Relaxed structures: Ti2FePt

Films of Ti2FePt with (110) faces were cut to different thicknesses. Each has the bulk's composition, and bare surfaces. Indices refer to the conventional cell of the ordered crystal (P4/mmm). The in-plane lattice was held at the bulk's, and all atoms relaxed.

The (110) surface of Ti2FePt (P4/mmm), 4.0 Å film, relaxed in r2SCAN:
8
Lattice="6.8432 0 0 0 4.0563 0 0 0 15.013" pbc="T T F"
Ti 1.49 2.028 6.456
Ti 5.353 2.028 6.456
Pt 3.422 0 6.584
Fe 0 0 6.687
Fe 0 2.028 8.326
Pt 3.422 2.028 8.429
Ti 1.49 0 8.557
Ti 5.353 0 8.557

The (110) surface of Ti2FePt (P4/mmm), 4.0 Å film, relaxed in PBEsol:
8
Lattice="6.8157 0 0 0 4.0242 0 0 0 15.013" pbc="T T F"
Ti 1.492 2.012 6.468
Ti 5.324 2.012 6.468
Pt 3.408 0 6.596
Fe 0 0 6.689
Fe 0 2.012 8.324
Pt 3.408 2.012 8.417
Ti 1.492 0 8.545
Ti 5.324 0 8.545

The (110) surface of Ti2FePt (P4/mmm), 6.0 Å film, relaxed in r2SCAN:
12
Lattice="6.8432 0 0 0 4.0563 0 0 0 17.026" pbc="T T F"
Ti 1.466 2.028 6.359
Ti 5.377 2.028 6.359
Pt 3.422 0 6.577
Fe 0 0 6.655
Ti 1.525 0 8.513
Ti 5.319 0 8.513
Fe 0 2.028 8.513
Pt 3.422 2.028 8.513
Fe 0 0 10.371
Pt 3.422 0 10.449
Ti 1.466 2.028 10.667
Ti 5.377 2.028 10.667

The (110) surface of Ti2FePt (P4/mmm), 6.0 Å film, relaxed in PBEsol:
12
Lattice="6.8157 0 0 0 4.0242 0 0 0 17.026" pbc="T T F"
Ti 1.467 2.012 6.384
Ti 5.349 2.012 6.384
Pt 3.408 0 6.598
Fe 0 0 6.656
Ti 1.516 0 8.513
Ti 5.3 0 8.513
Fe 0 2.012 8.513
Pt 3.408 2.012 8.513
Fe 0 0 10.37
Pt 3.408 0 10.428
Ti 1.467 2.012 10.642
Ti 5.349 2.012 10.642

The (110) surface of Ti2FePt (P4/mmm), 8.1 Å film, relaxed in r2SCAN:
16
Lattice="6.8432 0 0 0 4.0563 0 0 0 19.039" pbc="T T F"
Ti 1.478 2.028 6.318
Ti 5.366 2.028 6.318
Fe 0 0 6.637
Pt 3.422 0 6.597
Ti 1.518 0 8.447
Ti 5.325 0 8.447
Fe 0 2.028 8.467
Pt 3.422 2.028 8.53
Pt 3.422 0 10.509
Fe 0 0 10.572
Ti 1.518 2.028 10.592
Ti 5.325 2.028 10.592
Fe 0 2.028 12.402
Pt 3.422 2.028 12.442
Ti 1.478 0 12.721
Ti 5.366 0 12.721

The (110) surface of Ti2FePt (P4/mmm), 8.1 Å film, relaxed in PBEsol:
16
Lattice="6.8157 0 0 0 4.0242 0 0 0 19.039" pbc="T T F"
Ti 1.477 2.012 6.35
Ti 5.339 2.012 6.35
Fe 0 0 6.641
Pt 3.408 0 6.624
Ti 1.508 0 8.459
Ti 5.307 0 8.459
Fe 0 2.012 8.472
Pt 3.408 2.012 8.538
Pt 3.408 0 10.501
Fe 0 0 10.567
Ti 1.508 2.012 10.58
Ti 5.307 2.012 10.58
Fe 0 2.012 12.398
Pt 3.408 2.012 12.415
Ti 1.477 0 12.689
Ti 5.339 0 12.689

The (110) surface of Ti2FePt (P4/mmm), 10.1 Å film, relaxed in r2SCAN:
20
Lattice="6.8432 0 0 0 4.0563 0 0 0 21.052" pbc="T T F"
Ti 1.477 2.028 6.287
Ti 5.366 2.028 6.287
Fe 0 0 6.607
Pt 3.422 0 6.598
Ti 1.517 0 8.41
Ti 5.326 0 8.41
Fe 0 2.028 8.453
Pt 3.422 2.028 8.559
Fe 0 0 10.526
Pt 3.422 0 10.526
Ti 1.522 2.028 10.526
Ti 5.322 2.028 10.526
Pt 3.422 2.028 12.493
Ti 1.517 0 12.642
Ti 5.326 0 12.642
Fe 0 2.028 12.599
Fe 0 0 14.445
Pt 3.422 0 14.454
Ti 1.477 2.028 14.765
Ti 5.366 2.028 14.765

The (110) surface of Ti2FePt (P4/mmm), 10.1 Å film, relaxed in PBEsol:
20
Lattice="6.8157 0 0 0 4.0242 0 0 0 21.052" pbc="T T F"
Ti 1.462 2.012 6.352
Ti 5.354 2.012 6.352
Fe 0 0 6.613
Pt 3.408 0 6.635
Ti 1.508 0 8.44
Ti 5.308 0 8.44
Fe 0 2.012 8.456
Pt 3.408 2.012 8.569
Fe 0 0 10.526
Pt 3.408 0 10.526
Ti 1.505 2.012 10.526
Ti 5.311 2.012 10.526
Pt 3.408 2.012 12.483
Ti 1.508 0 12.612
Ti 5.308 0 12.612
Fe 0 2.012 12.596
Fe 0 0 14.439
Pt 3.408 0 14.417
Ti 1.462 2.012 14.7
Ti 5.354 2.012 14.7
